Ca3Au2AgAl3 (P-62m)

Ca3Au2AgAl3 was modelled from Ca3Au2AgIn3 (P-62m) by replacing In by Al.

Method
Structure relaxed by r2SCAN in the program VASP. Relaxed separately: PBEsol (VASP), the machine-learned potential PET-OMAD-S and SG4 (VASP).

Computing times, on virtual CPUs of a shared Intel Xeon server
Method | k-points | One run
r2SCAN (VASP) | 5×5×8 | 4.3 min on 1 CPU
PBEsol (VASP) | 5×5×8 | 82 s on 1 CPU
SG4 (VASP) | 5×5×8 | 2 min on 1 CPU
PET-OMAD-S | n/a | under 1 s on 1 CPU
One run is the wall time to compute the 9-atom cell from scratch, at fixed geometry with those k-points, plus any analysis of its bands, orbitals and charges, which differs between methods.

The cell's proportions changed by 27% as it relaxed. In a related crystal, the density of states at E_F still moved on a denser k-mesh. SG4 is a GGA for solids, built on the semiclassical atom's expansion to fourth order. The density of states is a broadened average over interpolated bands, and can be 20% or more from the value at the Fermi level itself.

Structure
The crystal is hexagonal (P-62m). Its primitive cell in POSCAR format:
Ca3Au2AgAl3
1.0
7.1666 0 0
-3.5833 6.2065 0
0 0 4.3594
Ca Ag Al Au
3 1 3 2
Direct
0 0.5813 0
0.5813 0 0
0.4187 0.4187 0
0 0 0
0 0.2351 0.5
0.2351 0 0.5
0.7649 0.7649 0.5
0.6667 0.3333 0.5
0.3333 0.6667 0.5

Properties
Formation energy (eV/atom): r2SCAN gives −0.565, PBEsol gives −0.544, PET-OMAD-S gives −0.543, SG4 gives −0.496
Volume per atom (Å³): r2SCAN gives 21.55, PBEsol gives 21.03, PET-OMAD-S gives 20.95, SG4 gives 21.08
Bulk modulus (GPa): PET-OMAD-S gives 66
Density of states at E_F (states/eV per atom): r2SCAN gives 0.57, PBEsol gives 0.60, SG4 gives 0.60

It has no band gap in r2SCAN.

Stability
At 0 K, PET-OMAD-S finds no imaginary vibration in a supercell of 18 atoms.